Crystal record: NaCu4SeS3 (P3m1)

This crystal was modelled from NaCu4S4 (P-3m1) by replacing 25% of the S by Se in an ordered pattern.

Method
r2SCAN: meta-GGA DFT (VASP), gave the structure
PBEsol: plane-wave DFT (VASP), relaxed for itself
PET-OMat-S: machine-learned potential, relaxed for itself

Computing times, on virtual CPUs of a shared Intel Xeon server
Method | k-points | One run
r2SCAN (VASP) | 10×10×3 | not given
r2SCAN (GPAW) | 10×10×3 | 7 min on 8 CPUs
PBEsol (VASP) | 10×10×3 | not given
PET-OMat-S | n/a | under 1 s on 1 CPU
One run is the wall time to compute the 9-atom cell from scratch, at fixed geometry with those k-points, plus any analysis of its bands, orbitals and charges, which differs between methods.

The formation energy's elemental references include the S8 molecule. The density of states is a broadened average over interpolated bands, and can be 20% or more from the value at the Fermi level itself.

Structure
The crystal is trigonal, P3m1 (No. 156), with a = 3.837 Å, c = 12.234 Å. Its sites are Na 1a (0, 0, 0.4981); Se 1a (0, 0, 0.9120); S 1a (0, 0, 0.0959), 1c (2/3, 1/3, 0.6542), 1b (1/3, 2/3, 0.3442); Cu 1c (2/3, 1/3, 0.8411), 1b (1/3, 2/3, 0.1536), 1b (1/3, 2/3, 0.6830), 1c (2/3, 1/3, 0.3178).

Properties
Method | Formation energy (eV/atom) | Volume per atom (Å³) | Density of states within 0.4 eV of E_F (states/eV per atom)
r2SCAN | −0.476 | 17.33 | 0.26
PBEsol | −0.390 | 16.96 | 0.27
PET-OMat-S | −0.363 | 17.71 | n/a

It has no band gap in r2SCAN, and the states at the Fermi level are mainly Cu d and S p.

Stability
At 0 K, PET-OMat-S finds almost no stiffness against one strain.